Computed properties of Ba3CaSi2O9 (P-3m1)

This crystal was modelled from Ba3CaSn2O9 (P-3m1) by replacing Sn by Si.

VASP relaxed the cell in r2SCAN, with PBE PAW potentials (O, Si, Ca_sv, Ba_sv_GW), a 520 eV cutoff, Gaussian smearing of 0.1 eV. A copy was also relaxed with PBEsol (VASP) and the machine-learned potential MACE-MPA-0.

Computing times, on virtual CPUs of a shared Intel Xeon server
Method | k-points | One run
r2SCAN (VASP) | 7×7×5 | 3.4 min on 6 CPUs
PBEsol (VASP) | 7×7×5 | 4.8 min on 2 CPUs
MACE-MPA-0 | n/a | under 1 s on 1 CPU
One run is the wall time to compute the 15-atom cell from scratch, at fixed geometry with those k-points, plus any analysis of its bands, orbitals and charges, which differs between methods.

A machine-learned potential finds that this structure, once disturbed, distorts and gains at least 262 meV per atom. The density of states is a broadened average over interpolated bands, and can be 20% or more from the value at the Fermi level itself.

The crystal is trigonal (P-3m1). Its primitive cell in extended XYZ format, in Å:
15
Lattice="2.8187 0 4.8822 -5.6375 0 0 0 -6.9818 0" pbc="T T T"
O 1.409 0 2.441
O -2.819 0 0
O -1.409 0 2.441
O -4.071 -4.893 0.904
O 1.252 -2.089 3.978
O -1.566 -4.893 0.904
O -1.252 -2.089 3.978
O -2.819 -4.893 3.074
O 0 -2.089 1.809
Ca 0 -3.491 0
Si -2.819 -5.822 1.627
Si 0 -1.16 3.255
Ba 0 0 0
Ba -2.819 -2.288 1.627
Ba 0 -4.694 3.255

At 0 K, MACE-MPA-0 finds it unstable against strain.

Property | r2SCAN | PBEsol | MACE-MPA-0
Formation energy (eV/atom) | −2.772 | −2.676 | −2.631
Volume per atom (Å³) | 12.81 | 12.55 | 13.15
Density of states within 0.4 eV of E_F (states/eV per atom) | 0.62 | 0.63 | n/a

It has no band gap in r2SCAN, and the states at the Fermi level are mainly O p.